In2AlP2Sb (I-4m2)

This crystal was modelled from In2AlAs2Sb (I-4m2; itself made from InAs by substitution) by replacing As by P.

We optimised the atoms and lattice with plane-wave r2SCAN in VASP, keeping the symmetry. We then ran the hybrid PBEsol0 (PySCF) on the result. For comparison we relaxed it with PBEsol (VASP).

Computing times, on virtual CPUs of a shared server
Method | k-points | One run
r2SCAN (VASP) | 5×5×5 | not given
r2SCAN (GPAW) | 5×5×5 | 6 min on 6 CPUs
PBEsol (VASP) | 5×5×5 | not given
revTPSS (VASP) | 5×5×5 | not given
PBEsol0 (PySCF) | 3×3×3 | not given
One run is the wall time to compute the 6-atom cell from scratch, at fixed geometry with those k-points, plus any analysis of its bands, orbitals and charges, which differs between methods.

The formation energy's elemental references include orthorhombic P. For the thermal conductivity, force constants were fitted to randomly displaced supercells, with k-meshes of their own, for the phonons' Boltzmann equation with three-phonon, four-phonon and isotope scattering. The crystal is perfect, ordered and at its 0 K volume, and conduction by electrons is left out. With PBEsol, half of 51 measured crystals came within a fifth and nine in ten within a factor of 1.7, not counting the softest and most anharmonic, for which no value is given.

The crystal is tetragonal (I-4m2). Its primitive cell in extended XYZ format, in Å:
6
Lattice="0 -4.2231 0 -4.2231 0 0 2.1115 -2.1115 -8.9203" pbc="T T T"
Al -2.112 -4.223 -4.46
P 0 -4.223 -3.254
P -2.112 -2.112 -5.666
In 0 -2.112 -7.143
In 0 -2.112 -1.778
Sb -2.112 -2.112 0

Property | r2SCAN | PBEsol0 | PBEsol
Band gap (eV) | 0.81 | 1.62 | 0.39
Formation energy (eV/atom) | −0.359 | n/a | −0.201
Volume per atom (Å³) | 26.51 | n/a | 26.21
Mean lattice thermal conductivity at 300 K (W/(m K)) | n/a | n/a | 9.11

In r2SCAN the gap is direct; the valence edge is mainly Sb p and P p; the conduction edge is mainly In s and P s.

At 0 K, PBEsol finds no imaginary vibration at the zone centre.